Relaxed structures: LiSr4Mg

In LiSr4Mg, one Li atom in 4 was replaced by Cu, Zn or In. All runs used one cell of 24 atoms, in which the atoms and the lattice relaxed.

Cu substituting for Li in LiSr4Mg (I422), 1 in 4, relaxed in PBEsol (VASP):
{"group": "I422", "cell": {"a": 11.952, "c": 13.98}, "sites": [["Cu", "2b", 0, 0, 0.5], ["Li", "2a", 0, 0, 0], ["Li", "4d", 0, 0.5, 0.25], ["Mg", "4c", 0, 0.5, 0], ["Mg", "4e", 0, 0, 0.2393], ["Sr", "16k", 0.0789, 0.2368, 0.3783], ["Sr", "16k", 0.0863, 0.2511, 0.8757]]}

Zn substituting for Li in LiSr4Mg (I422), 1 in 4, relaxed in PBEsol (VASP):
{"group": "I422", "cell": {"a": 12.002, "c": 13.986}, "sites": [["Li", "2a", 0, 0, 0], ["Li", "4d", 0, 0.5, 0.25], ["Mg", "4c", 0, 0.5, 0], ["Mg", "4e", 0, 0, 0.2413], ["Sr", "16k", 0.08, 0.2404, 0.3774], ["Sr", "16k", 0.0856, 0.2508, 0.8757], ["Zn", "2b", 0, 0, 0.5]]}

In substituting for Li in LiSr4Mg (I422), 1 in 4, relaxed in PBEsol (VASP):
{"group": "I422", "cell": {"a": 12.042, "c": 14.017}, "sites": [["In", "2b", 0, 0, 0.5], ["Li", "2a", 0, 0, 0], ["Li", "4d", 0, 0.5, 0.25], ["Mg", "4c", 0, 0.5, 0], ["Mg", "4e", 0, 0, 0.2503], ["Sr", "16k", 0.0819, 0.2494, 0.8742], ["Sr", "16k", 0.083, 0.2437, 0.3787]]}
